Computed properties of Co8BC3 (P422)

Co8BC3 was modelled from Co2B (I4/mcm) by replacing 75% of the B by C in an ordered pattern.

We optimised the atoms and lattice with plane-wave r2SCAN in our DFT code, keeping the symmetry. We then ran PBEsol+SOC (VASP) on the result. For comparison we relaxed it with PBEsol (our DFT code).

Computing times, on virtual CPUs of a shared AMD EPYC server
Method | k-points | One run
r2SCAN (our DFT code) | 7×6×6 | 2.3 min on 1 CPU
PBEsol (our DFT code) | 7×6×6 | 94 s on 1 CPU
PBEsol+SOC (VASP) | 7×6×6 | not given
r2SCAN (our DFT code, second run) | 7×6×6 | 75 s on 1 CPU
PBEsol+DMFT (w2dynamics) | 10×8×8 | not given
One run is the wall time to compute the 12-atom cell from scratch, at fixed geometry with those k-points, plus any analysis of its bands, orbitals and charges, which differs between methods. DMFT's k-points and times are for primitive cells, which can have fewer atoms, and one run covers its bands and all the iterations of its loop.

A machine-learned potential finds that this structure, once disturbed, distorts and gains at least 47 meV per atom. r2SCAN tends to overstate a metal's moments. The formation energy's elemental references include diamond-cubic C. The density of states is a broadened average over interpolated bands, and can be 20% or more from the value at the Fermi level itself. Bulk Co8BC3 was computed with parallel spins. At its relaxed geometry under PBEsol, the lower of two antiparallel starts ends within 15 meV per magnetic atom, so the true order is left open. That test may not hold for r2SCAN, which finds much larger moments.

The crystal is tetragonal (P422). Its primitive cell in extended XYZ format, in Å:
12
Lattice="0 0 -4.4086 0 4.7922 0 4.7922 0 0" pbc="T T T"
C 0 0 -3.306
C 2.396 2.396 -1.102
C 2.396 2.396 -3.306
B 0 0 -1.102
Co 0.852 3.224 -4.4
Co 3.224 0.852 -2.213
Co 1.568 3.94 -2.213
Co 3.94 1.568 -4.4
Co 1.568 0.852 -4.4
Co 3.94 3.224 -2.213
Co 0.852 1.568 -2.213
Co 3.224 3.94 -4.4

Property | r2SCAN | PBEsol | PBEsol+SOC
Formation energy (eV/atom) | 0.359 | 0.205 | n/a
Spin moment per atom (μB) | 0.81 | 0.57 | 0.59
Volume per atom (Å³) | 8.44 | 8.23 | n/a
Density of states within 0.4 eV of E_F (states/eV per atom) | 0.85 | 1.04 | 1.06

It has no band gap in r2SCAN, and the states at the Fermi level are mainly Co d. Dynamical mean-field theory (PBEsol+DMFT in w2dynamics; U = 7.3 eV and J = 0.88 eV on Co d) describes the paramagnet at 600 K. Such results depend on U and J. The paramagnet is a Fermi liquid. It has a mass enhancement of 1.7 and no large unscreened d moment.

At 0 K, r2SCAN finds it unstable, with imaginary vibration at the zone centre (down to 270i cm⁻¹). In r2SCAN it is unstable against its elements.